Computed properties of Nb2Re2S5Te3 (P3m1)

Nb2Re2S5Te3 was modelled from W2Re2S5Te3 (P3m1; itself made from WS2 by substitution) by replacing W by Nb.

How was it computed?
r2SCAN+D3(BJ): meta-GGA DFT (VASP), gave the structure
HSE06+D3(BJ): hybrid DFT (VASP), at the r2SCAN+D3(BJ) geometry

Computing times, on virtual CPUs of a shared Intel Xeon server
Method | k-points | One run
r2SCAN+D3(BJ) (VASP) | 12×12×1 | not given
r2SCAN+D3(BJ) (GPAW) | 12×12×1 | 8.9 min on 8 CPUs
OFR2 (VASP) | 12×12×1 | not given
HSE06+D3(BJ) (VASP) | 12×12×1 | not given
One run is the wall time to compute the 12-atom cell from scratch, at fixed geometry with those k-points, plus any analysis of its bands, orbitals and charges, which differs between methods. HSE06+D3(BJ) (VASP) takes its exact exchange from every second k-point along each axis.

A machine-learned potential finds that this structure, once disturbed, distorts and gains at least 20 meV per atom. The formation energy's elemental references include the S8 molecule. HSE06+D3(BJ) tends to make a metal's bands too wide and its moments too large, so a GGA is often nearer to measurement. The density of states is a broadened average over interpolated bands, and can be 20% or more from the value at the Fermi level itself.

Where are the atoms?
data_Nb2Re2S5Te3
_symmetry_space_group_name_H-M 'P3m1'
_symmetry_Int_Tables_number 156
_cell_length_a 3.379
_cell_length_b 3.379
_cell_length_c 25.078
_cell_angle_alpha 90
_cell_angle_beta 90
_cell_angle_gamma 120
loop_
_atom_site_label
_atom_site_fract_x
_atom_site_fract_y
_atom_site_fract_z
S1 0.6667 0.3333 0.0581
S2 0.6667 0.3333 0.1803
S3 0.3333 0.6667 0.8163
S4 0.6667 0.3333 0.5708
S5 0.3333 0.6667 0.9385
Te1 0.3333 0.6667 0.2978
Te2 0.3333 0.6667 0.4452
Te3 0.6667 0.3333 0.6998
Nb1 0.3333 0.6667 0.1186
Nb2 0.6667 0.3333 0.878
Re1 0.6667 0.3333 0.3715
Re2 0.3333 0.6667 0.6251

What does the calculation predict?
Method | Formation energy (eV/atom) | Volume per atom (Å³) | Density of states within 0.4 eV of E_F (states/eV per atom)
r2SCAN+D3(BJ) | −0.623 | 20.67 | 0.73
HSE06+D3(BJ) | n/a | n/a | 0.57

It has no band gap in r2SCAN+D3(BJ), and the states at the Fermi level are mainly Re d and Nb d. It has none in HSE06+D3(BJ) either.